Crystal record: Ag2GeSiTe4 (Fmm2)

The starting structure is a calculated one from the Alexandria database (agm004852081).

Method
We optimised the atoms and lattice with plane-wave r2SCAN in our DFT code, keeping the symmetry. We then ran revTPSS (VASP) on the result. For comparison we relaxed it with the hybrid HSE06 (VASP) and PBEsol (our DFT code).

Computing times, on virtual CPUs of a shared AMD EPYC server
Method | k-points | One run
r2SCAN (our DFT code) | 7×7×7 | 3 min on 1 CPU
PBEsol (our DFT code) | 7×7×7 | 94 s on 1 CPU
revTPSS (VASP) | 7×7×7 | not given
rMS-RPBEl (VASP) | 7×7×7 | not given
HSE06 (VASP) | 3×3×3 | not given
One run is the wall time to compute the 8-atom cell from scratch, at fixed geometry with those k-points, plus any analysis of its bands, orbitals and charges, which differs between methods. Semilocal runs correct the energies, forces and stresses of HSE06 (VASP) for a coarse k-mesh, and a single run's time leaves them out.

Spin-orbit coupling is left out of the properties listed below, though the crystal holds Te. The HSE06 k-mesh is coarse, which can put its gap about 0.05 eV off. The density of states is a broadened average over interpolated bands, and can be 20% or more from the value at the Fermi level itself.

Structure
The crystal is orthorhombic (Fmm2). Its primitive cell in extended XYZ format, in Å:
8
Lattice="0 4.9276 6.0351 4.1357 0 6.0351 4.1357 4.9276 0" pbc="T T T"
Si 4.136 4.928 2.925
Ge 4.136 4.928 9.267
Ag 6.204 7.391 6.051
Ag 2.068 2.464 0.016
Te 4.136 7.095 4.167
Te 4.136 2.76 4.167
Te 6.224 4.928 7.382
Te 2.047 4.928 7.382

Stability
At 0 K, r2SCAN finds no imaginary vibration at the zone centre.

Properties
Property | Method and value
Band gap (eV) | r2SCAN gives 0.19, HSE06 gives 0.58, PBEsol gives 0.00, revTPSS gives 0.00
Formation energy (eV/atom) | r2SCAN gives −0.040, HSE06 gives −0.093, PBEsol gives 0.017
Volume per atom (Å³) | r2SCAN gives 30.75, HSE06 gives 30.92, PBEsol gives 29.55
Bulk modulus (GPa) | PBEsol gives 39
Density of states at E_F (states/eV per atom) | PBEsol gives 0.06, revTPSS gives 0.04
Shear modulus (GPa) | PBEsol gives 14
Debye temperature from elasticity (K) | PBEsol gives 169
Highest phonon at Γ (cm⁻¹) | r2SCAN gives 352, PBEsol gives 348

The r2SCAN gap is so narrow that the bands may be crossed or inverted. The machine-learned potential SevenNet-l3i5 has no result, as it relaxes the crystal to another structure.